Relaxed structures: OsO2

One point defect at a time was put into OsO2: O vacancy; Os vacancy; B interstitial. The perfect cell has 24 atoms. Its lattice was held, and the atoms relaxed.

OsO2 (P42/mnm), relaxed in r2SCAN (VASP):
{"group": "P4_2/mnm", "cell": {"a": 4.484, "c": 3.208}, "sites": [["O", "4f", 0.192, 0.808, 0.5], ["Os", "2a", 0, 0, 0]]}

A neutral O vacancy in OsO2 (P42/mnm), 24-atom cell, relaxed in r2SCAN (VASP):
{"group": "Fmm2", "cell": {"a": 6.416, "b": 12.683, "c": 12.683}, "sites": [["O", "4a", 0, 0, 0.3475], ["O", "4a", 0, 0, 0.6564], ["O", "4a", 0, 0, 0.8486], ["O", "8c", 0, 0.2493, 0.9023], ["O", "8c", 0, 0.2499, 0.5942], ["O", "16e", 0.2479, 0.1536, 0.2477], ["O", "16e", 0.2496, 0.096, 0.0026], ["Os", "4a", 0, 0, 0.0055], ["Os", "4a", 0, 0, 0.5031], ["Os", "8b", 0.25, 0.25, 0.4984], ["Os", "8c", 0, 0.2492, 0.7481], ["Os", "8d", 0.2378, 0, 0.2486]]}

A neutral O vacancy in OsO2 (P42/mnm), 24-atom cell, relaxed in PBEsol (VASP):
{"group": "Fmm2", "cell": {"a": 6.386, "b": 12.647, "c": 12.647}, "sites": [["O", "4a", 0, 0, 0.3467], ["O", "4a", 0, 0, 0.6564], ["O", "4a", 0, 0, 0.8473], ["O", "8c", 0, 0.2498, 0.0937], ["O", "8c", 0, 0.2498, 0.9027], ["O", "16e", 0.2489, 0.1541, 0.2472], ["O", "16e", 0.2491, 0.0956, 0.0035], ["Os", "4a", 0, 0, 0.0115], ["Os", "4a", 0, 0, 0.502], ["Os", "8b", 0.25, 0.25, 0.4983], ["Os", "8c", 0, 0.2497, 0.748], ["Os", "8d", 0.2368, 0, 0.2468]]}

A neutral Os vacancy in OsO2 (P42/mnm), 24-atom cell, relaxed in r2SCAN (VASP):
{"group": "Fmmm", "cell": {"a": 6.416, "b": 12.683, "c": 12.683}, "sites": [["O", "8h", 0, 0.155, 0.5], ["O", "8h", 0, 0.1631, 0], ["O", "16j", 0.25, 0.25, 0.1549], ["O", "16m", 0, 0.0974, 0.2396], ["O", "16n", 0.2086, 0, 0.3934], ["Os", "4b", 0, 0, 0.5], ["Os", "8c", 0, 0.25, 0.25], ["Os", "8d", 0.25, 0, 0.25], ["Os", "8e", 0.25, 0.25, 0]]}

A neutral Os vacancy in OsO2 (P42/mnm), 24-atom cell, relaxed in PBEsol (VASP):
{"group": "Fmmm", "cell": {"a": 6.386, "b": 12.647, "c": 12.647}, "sites": [["O", "8h", 0, 0.1551, 0.5], ["O", "8h", 0, 0.1631, 0], ["O", "16j", 0.25, 0.25, 0.1552], ["O", "16m", 0, 0.0969, 0.2397], ["O", "16n", 0.2099, 0, 0.3943], ["Os", "4b", 0, 0, 0.5], ["Os", "8c", 0, 0.25, 0.25], ["Os", "8d", 0.25, 0, 0.25], ["Os", "8e", 0.25, 0.25, 0]]}

A neutral B interstitial in OsO2 (P42/mnm), 24-atom cell, relaxed in r2SCAN (VASP):
{"group": "I-4", "cell": {"a": 8.968, "c": 6.416}, "sites": [["B", "2c", 0, 0.5, 0.25], ["O", "8g", 0.0701, 0.625, 0.132], ["O", "8g", 0.0885, 0.1483, 0.6283], ["O", "8g", 0.0952, 0.6624, 0.6277], ["O", "8g", 0.1036, 0.1535, 0.1233], ["Os", "8g", 0.0003, 0.2375, 0.3796], ["Os", "8g", 0.0098, 0.2507, 0.8746]]}

A neutral B interstitial in OsO2 (P42/mnm), 24-atom cell, relaxed in PBEsol (VASP):
{"group": "I-4", "cell": {"a": 8.942, "c": 6.386}, "sites": [["B", "2c", 0, 0.5, 0.25], ["O", "8g", 0.0707, 0.6259, 0.131], ["O", "8g", 0.0877, 0.1489, 0.6282], ["O", "8g", 0.0956, 0.6625, 0.6275], ["O", "8g", 0.103, 0.1541, 0.1238], ["Os", "8g", 0.0005, 0.762, 0.3794], ["Os", "8g", 0.0089, 0.2507, 0.8748]]}
